Relaxed structures: CoPdNi2

In CoPdNi2, one Pd atom in 9 was replaced by Fe, Cu or Zn. All runs used one cell of 36 atoms, in which the atoms and the lattice relaxed.

CoPdNi2 (P-6m2), spin-polarized, relaxed in r2SCAN:
{"group": "P-6m2", "cell": {"a": 2.578, "c": 8.252}, "sites": [["Co", "1e", "2/3", "1/3", 0], ["Ni", "2h", "1/3", "2/3", 0.2331], ["Pd", "1f", "2/3", "1/3", 0.5]]}

Fe substituting for Pd in CoPdNi2 (P-6m2), 1 in 9, spin-polarized, relaxed in r2SCAN:
{"group": "P-6m2", "cell": {"a": 7.71, "c": 8.241}, "sites": [["Co", "1a", 0, 0, 0], ["Co", "1c", "1/3", "2/3", 0], ["Co", "1e", "2/3", "1/3", 0], ["Co", "6l", 0.0001, 0.3325, 0], ["Fe", "1b", 0, 0, 0.5], ["Ni", "6n", 0.2223, 0.1112, 0.2364], ["Ni", "6n", 0.2226, 0.4452, 0.2337], ["Ni", "6n", 0.5552, 0.1104, 0.234], ["Pd", "1d", "1/3", "2/3", 0.5], ["Pd", "1f", "2/3", "1/3", 0.5], ["Pd", "6m", 0.0003, 0.3295, 0.5]]}

Fe substituting for Pd in CoPdNi2 (P-6m2), 1 in 9, spin-polarized, relaxed in PBEsol:
{"group": "P-6m2", "cell": {"a": 7.665, "c": 8.166}, "sites": [["Co", "1a", 0, 0, 0], ["Co", "1c", "1/3", "2/3", 0], ["Co", "1e", "2/3", "1/3", 0], ["Co", "6l", 0.3327, 0.0005, 0], ["Fe", "1b", 0, 0, 0.5], ["Ni", "6n", 0.2206, 0.1103, 0.2365], ["Ni", "6n", 0.2225, 0.4449, 0.2337], ["Ni", "6n", 0.5553, 0.1106, 0.2343], ["Pd", "1d", "1/3", "2/3", 0.5], ["Pd", "1f", "2/3", "1/3", 0.5], ["Pd", "6m", 0.0003, 0.3294, 0.5]]}

Cu substituting for Pd in CoPdNi2 (P-6m2), 1 in 9, spin-polarized, relaxed in r2SCAN:
{"group": "P-6m2", "cell": {"a": 7.699, "c": 8.251}, "sites": [["Co", "1a", 0, 0, 0], ["Co", "1c", "1/3", "2/3", 0], ["Co", "1e", "2/3", "1/3", 0], ["Co", "6l", 0.3325, 0.0002, 0], ["Cu", "1b", 0, 0, 0.5], ["Ni", "6n", 0.2209, 0.1104, 0.2354], ["Ni", "6n", 0.2221, 0.4442, 0.2336], ["Ni", "6n", 0.5553, 0.1105, 0.2338], ["Pd", "1d", "1/3", "2/3", 0.5], ["Pd", "1f", "2/3", "1/3", 0.5], ["Pd", "6m", 0.0002, 0.3299, 0.5]]}

Cu substituting for Pd in CoPdNi2 (P-6m2), 1 in 9, spin-polarized, relaxed in PBEsol:
{"group": "P-6m2", "cell": {"a": 7.661, "c": 8.176}, "sites": [["Co", "1a", 0, 0, 0], ["Co", "1c", "1/3", "2/3", 0], ["Co", "1e", "2/3", "1/3", 0], ["Co", "6l", 0.3326, 0.0001, 0], ["Cu", "1b", 0, 0, 0.5], ["Ni", "6n", 0.221, 0.1105, 0.2352], ["Ni", "6n", 0.2221, 0.4443, 0.2337], ["Ni", "6n", 0.5553, 0.1106, 0.234], ["Pd", "1d", "1/3", "2/3", 0.5], ["Pd", "1f", "2/3", "1/3", 0.5], ["Pd", "6m", 0.0002, 0.33, 0.5]]}

Zn substituting for Pd in CoPdNi2 (P-6m2), 1 in 9, spin-polarized, relaxed in r2SCAN:
{"group": "P-6m2", "cell": {"a": 7.707, "c": 8.267}, "sites": [["Co", "1a", 0, 0, 0], ["Co", "1c", "1/3", "2/3", 0], ["Co", "1e", "2/3", "1/3", 0], ["Co", "6l", 0.0007, 0.3331, 0], ["Ni", "6n", 0.2223, 0.4447, 0.2338], ["Ni", "6n", 0.2232, 0.1116, 0.2342], ["Ni", "6n", 0.5553, 0.1105, 0.2336], ["Pd", "1d", "1/3", "2/3", 0.5], ["Pd", "1f", "2/3", "1/3", 0.5], ["Pd", "6m", 0.0002, 0.3301, 0.5], ["Zn", "1b", 0, 0, 0.5]]}

Zn substituting for Pd in CoPdNi2 (P-6m2), 1 in 9, spin-polarized, relaxed in PBEsol:
{"group": "P-6m2", "cell": {"a": 7.669, "c": 8.186}, "sites": [["Co", "1a", 0, 0, 0], ["Co", "1c", "1/3", "2/3", 0], ["Co", "1e", "2/3", "1/3", 0], ["Co", "6l", 0.0006, 0.3333, 0], ["Ni", "6n", 0.2223, 0.4446, 0.234], ["Ni", "6n", 0.223, 0.1115, 0.2339], ["Ni", "6n", 0.5553, 0.1106, 0.2339], ["Pd", "1d", "1/3", "2/3", 0.5], ["Pd", "1f", "2/3", "1/3", 0.5], ["Pd", "6m", 0.0002, 0.3302, 0.5], ["Zn", "1b", 0, 0, 0.5]]}
